Relaxed structures: CsTlBrF2

In CsTlBrF2, every Tl atom was replaced by Al, Ga or In. Each began in the structure of CsTlBrF2, and the atoms and the lattice relaxed within its symmetry.

CsAlBrF2 (Imm2), held on the lattice of CsTlBrF2, relaxed in PBE:
{"group": "Imm2", "cell": {"a": 7.944, "b": 9.753, "c": 7.595}, "sites": [["Al", "2a", 0, 0, 0.0829], ["Al", "2b", 0, 0.5, 0.9833], ["Br", "4c", 0.2237, 0.5, 0.2179], ["Cs", "4d", 0, 0.2707, 0.5632], ["F", "4c", 0.1749, 0, 0.2136], ["F", "4d", 0, 0.152, 0.9722]]}
